Computed properties of Ru4GeSi3 (Pm)

Ru4GeSi3 was modelled from Pt4GeSi3 (Pm; itself made from PtSi by substitution) by replacing Pt by Ru.

How was it computed?
We optimised the atoms and lattice with plane-wave PBEsol in GPAW, keeping the symmetry. For comparison we relaxed it with the machine-learned potential SevenNet-l3i5 and PBE (VASP).

Computing times, on virtual CPUs of a shared server
Method | k-points | One run
PBEsol (GPAW) | 6×10×6 | 2.6 min on 6 CPUs
PBE (VASP) | 6×10×6 | not given
r2SCAN+rVV10 (VASP) | 6×10×6 | not given
SevenNet-l3i5 | n/a | under 1 s on 1 CPU
One run is the wall time to compute the 8-atom cell from scratch, at fixed geometry with those k-points, plus any analysis of its bands, orbitals and charges, which differs between methods.

The cell's proportions changed by 30% as it relaxed. The density of states is a broadened average over interpolated bands, and can be 20% or more from the value at the Fermi level itself.

Where are the atoms?
The crystal is monoclinic (Pm). Its primitive cell in POSCAR format:
Ru4GeSi3
1.0
5.7953 0 0.0217
0 -2.9571 0
-0.0079 0 -6.3619
Si Ge Ru
3 1 4
Direct
0.6844 0 0.0526
0.317 0.5 0.9482
0.1888 0 0.4461
0.8134 0.5 0.5517
0.5051 0 0.7005
0.4859 0.5 0.2995
0.0143 0 0.8097
0.9911 0.5 0.1917

What does the calculation predict?
Property | PBEsol | SevenNet-l3i5 | PBE
Formation energy (eV/atom) | −0.503 | −0.509 | −0.458
Volume per atom (Å³) | 13.63 | 14.21 | 14.00
Bulk modulus (GPa) | n/a | 205 | n/a
Density of states at E_F (states/eV per atom) | 0.67 | n/a | 0.71

It has no band gap in PBEsol, and the states at the Fermi level are mainly Ru d.

What is known of its stability?
At 0 K, SevenNet-l3i5 finds no imaginary vibration in a supercell of 16 atoms.